Crystal record: LaYMn2Ru2P4 (C222)

LaYMn2Ru2P4 was built from LaMnRuP2 (I-4m2) by replacing 50% of the La by Y in an ordered pattern.

We optimised the atoms and lattice with plane-wave r2SCAN in our DFT code, keeping the symmetry. For comparison we relaxed it with the hybrid HSE06 (our DFT code) and PBEsol (our DFT code).

Computing times, on virtual CPUs of a shared AMD EPYC server
Method | k-points | One run
r2SCAN (our DFT code) | 6×6×6 | 83 s on 1 CPU
PBEsol (our DFT code) | 6×6×6 | 64 s on 1 CPU
r2SCAN (our DFT code, second run) | 6×6×6 | 56 s on 1 CPU
MS0 (VASP) | 6×6×6 | not given
HSE06 (our DFT code) | 6×6×6 | 75 s on 6 CPUs
HISS (our DFT code) | 6×6×6 | 79 s on 6 CPUs
PBEsol+DMFT (w2dynamics) | 8×6×8 | not given
One run is the wall time to compute the 10-atom cell from scratch, at fixed geometry with those k-points, plus any analysis of its bands, orbitals and charges, which differs between methods. DMFT's k-points and times are for primitive cells, which can have fewer atoms, and one run covers its bands and all the iterations of its loop.

The properties listed below are for a state with no moment on Mn. The formation energy's elemental references include antiferromagnetic fcc Mn and orthorhombic P. HSE06 tends to make a metal's bands too wide and its moments too large, so a GGA is often nearer to measurement. The density of states is a broadened average over interpolated bands, and can be 20% or more from the value at the Fermi level itself.

The crystal is orthorhombic (C222). Its primitive cell in extended XYZ format, in Å:
10
Lattice="4.005 4.005 0 4.0089 -4.0089 0 -2.0025 -2.0025 -4.9305" pbc="T T T"
P 2.004 -2.004 -1.401
P 2.003 2.003 -1.362
P 0 0 -3.569
P 4.007 -0.002 -3.53
Mn 4.02 -2.017 -2.465
Mn -0.011 -1.992 -2.465
Ru 2.02 -4.023 -2.465
Ru 1.989 0.014 -2.465
Y 0 0 0
La 4.007 -0.002 0

Formation energy (eV/atom): r2SCAN gives −0.959, HSE06 gives −0.746, PBEsol gives −1.037
Volume per atom (Å³): r2SCAN gives 15.83, HSE06 gives 15.50, PBEsol gives 15.31
Bulk modulus (GPa): HSE06 gives 138, PBEsol gives 146
Density of states within 0.4 eV of E_F (states/eV per atom): r2SCAN gives 0.55, HSE06 gives 0.34, PBEsol gives 0.63

It has no band gap in r2SCAN. It has none in HSE06 or HISS either. Dynamical mean-field theory (PBEsol+DMFT in w2dynamics; U = 6 eV and J = 0.76 eV on Mn d; U = 4.7 eV and J = 0.62 eV on Ru d; a static U of 2 eV on P p; no 4f states) describes the paramagnet at 600 K. Such results depend on U and J, and some true Mott insulators stay metals. The paramagnet is a Fermi liquid. It has a mass enhancement of 1.3 and no large unscreened d moment.

At 0 K, r2SCAN finds no imaginary vibration at the zone centre. Its r2SCAN energy of mixing from LaMnRuP2 and YMnRuP2 in the I-4m2 structure is +20 meV/atom.